Computed properties of PbTiSe3 (Amm2)

PbTiSe3 was modelled from PbTiS3 (Amm2; itself made from PbZrO3 by substitution) by replacing S by Se.

Structure relaxed by PBE in the program VASP. Also run on that structure: MS2 (VASP). Relaxed separately: the machine-learned potential MACE-MPA-0.

Computing times, on virtual CPUs of a shared server
Method | k-points | One run
PBE (VASP) | 8×7×7 | 3.1 min on 1 CPU
MS2 (VASP) | 8×7×7 | 6.2 min on 1 CPU
MACE-MPA-0 | n/a | under 1 s on 1 CPU
One run is the wall time to compute the 5-atom cell from scratch, at fixed geometry with those k-points, plus any analysis of its bands, orbitals and charges, which differs between methods.

A machine-learned potential finds that this structure, once disturbed, distorts and gains at least 73 meV per atom. Spin-orbit coupling is left out of the properties listed below, though the crystal holds Pb.

The crystal is orthorhombic (Amm2). Its primitive cell in extended XYZ format, in Å:
5
Lattice="4.86 0 0 0 3.5888 4.03 0 -3.5888 4.03" pbc="T T T"
Se 2.43 -1.848 2.47
Se 2.43 1.848 2.47
Se 0 0 4.635
Ti 2.43 0 3.964
Pb 0 0 7.474

Ti has 6 Se at 2.38 to 3.08 Å; Pb has 5 Se at 2.84 to 3.14 Å.

At 0 K, MACE-MPA-0 finds it unstable, with imaginary vibration at the zone centre (down to 35i cm⁻¹).

Band gap (eV): PBE gives 0.49, MS2 gives 0.64
Formation energy (eV/atom): PBE gives −0.688, MACE-MPA-0 gives −0.709
Volume per atom (Å³): PBE gives 28.12, MACE-MPA-0 gives 27.56
Harmonic-mean hole mass (m_e): PBE gives 0.97

In PBE the gap is indirect; the valence edge is mainly Se p; the conduction edge is mainly Ti d.